Relaxed structures: Cs2PtCl2Br2

In Cs2PtCl2Br2, a fraction x of the Cl atoms was replaced by I. Every composition used one cell of 7 atoms with 2 of these sites, and the atoms and the lattice relaxed.

Cs2PtCl2Br2 (Pmm2), relaxed in PBEsol:
{"group": "Pmm2", "cell": {"a": 4.782, "b": 7.465, "c": 7.462}, "sites": [["Br", "2h", 0.5, 0.2302, 0.7109], ["Cl", "2h", 0.5, 0.2182, 0.2626], ["Cs", "1a", 0, 0, 0.9996], ["Cs", "1b", 0, 0.5, 0.4625], ["Pt", "1c", 0.5, 0, 0.4817]]}

Cs2PtCl2Br2 (Pmm2), relaxed in r2SCAN+D3(BJ):
{"group": "Pmm2", "cell": {"a": 4.804, "b": 7.49, "c": 7.477}, "sites": [["Br", "2h", 0.5, 0.2316, 0.7126], ["Cl", "2h", 0.5, 0.2192, 0.2616], ["Cs", "1a", 0, 0, 0.9998], ["Cs", "1b", 0, 0.5, 0.4602], ["Pt", "1c", 0.5, 0, 0.4825]]}

Cs2PtCl2Br2 (Pmm2), relaxed in r2SCAN0:
{"group": "Pmm2", "cell": {"a": 4.805, "b": 7.607, "c": 7.6}, "sites": [["Br", "2h", 0.5, 0.2269, 0.7077], ["Cl", "2h", 0.5, 0.2148, 0.2661], ["Cs", "1a", 0, 0, 0.9994], ["Cs", "1b", 0, 0.5, 0.4617], ["Pt", "1c", 0.5, 0, 0.4823]]}

Cs2PtIClBr2 (Pm), relaxed in PBEsol:
{"group": "Pm", "cell": {"a": 7.641, "b": 4.897, "c": 7.647, "beta": 95.88}, "sites": [["Br", "1b", 0.2098, 0.5, 0.3014], ["Br", "1b", 0.7572, 0.5, 0.2768], ["Cl", "1b", 0.7928, 0.5, 0.7191], ["Cs", "1a", 0.5191, 0, 0.5098], ["Cs", "1a", 0.9738, 0, 0.0165], ["I", "1b", 0.2498, 0.5, 0.7688], ["Pt", "1b", 0.9975, 0.5, 0.5167]]}

Cs2PtIClBr2 (Pm), relaxed in r2SCAN:
{"group": "Pm", "cell": {"a": 7.772, "b": 4.963, "c": 7.787, "beta": 96.48}, "sites": [["Br", "1b", 0.2072, 0.5, 0.3044], ["Br", "1b", 0.7578, 0.5, 0.2775], ["Cl", "1b", 0.7956, 0.5, 0.7163], ["Cs", "1a", 0.5197, 0, 0.5091], ["Cs", "1a", 0.9719, 0, 0.0163], ["I", "1b", 0.2496, 0.5, 0.7686], ["Pt", "1b", 0.9982, 0.5, 0.5169]]}

Cs2PtIClBr2 (Pm), relaxed in r2SCAN+D3(BJ):
{"group": "Pm", "cell": {"a": 7.646, "b": 4.925, "c": 7.667, "beta": 97.25}, "sites": [["Br", "1b", 0.2091, 0.5, 0.3025], ["Br", "1b", 0.7522, 0.5, 0.2721], ["Cl", "1b", 0.7941, 0.5, 0.7181], ["Cs", "1a", 0.5195, 0, 0.5089], ["Cs", "1a", 0.9704, 0, 0.0159], ["I", "1b", 0.2561, 0.5, 0.7746], ["Pt", "1b", 0.9985, 0.5, 0.5171]]}

Cs2PtIClBr2 (Pm), relaxed in r2SCAN0:
{"group": "Pm", "cell": {"a": 7.789, "b": 4.924, "c": 7.802, "beta": 96.23}, "sites": [["Br", "1b", 0.2062, 0.5, 0.3055], ["Br", "1b", 0.7606, 0.5, 0.2801], ["Cl", "1b", 0.7969, 0.5, 0.7151], ["Cs", "1a", 0.5188, 0, 0.5093], ["Cs", "1a", 0.9723, 0, 0.0163], ["I", "1b", 0.247, 0.5, 0.7661], ["Pt", "1b", 0.9983, 0.5, 0.5167]]}

Cs2PtI2Br2 (Pmm2), relaxed in PBEsol:
{"group": "Pmm2", "cell": {"a": 5.011, "b": 7.884, "c": 7.867}, "sites": [["Br", "2h", 0.5, 0.2201, 0.709], ["Cs", "1a", 0, 0, 0.9601], ["Cs", "1b", 0, 0.5, 0.5138], ["I", "2h", 0.5, 0.2325, 0.2559], ["Pt", "1c", 0.5, 0, 0.4871]]}

Cs2PtI2Br2 (Pmm2), relaxed in r2SCAN0:
{"group": "Pmm2", "cell": {"a": 5.035, "b": 8.064, "c": 8.042}, "sites": [["Br", "2h", 0.5, 0.2157, 0.7046], ["Cs", "1a", 0, 0, 0.9604], ["Cs", "1b", 0, 0.5, 0.5154], ["I", "2h", 0.5, 0.2286, 0.2598], ["Pt", "1c", 0.5, 0, 0.4863]]}
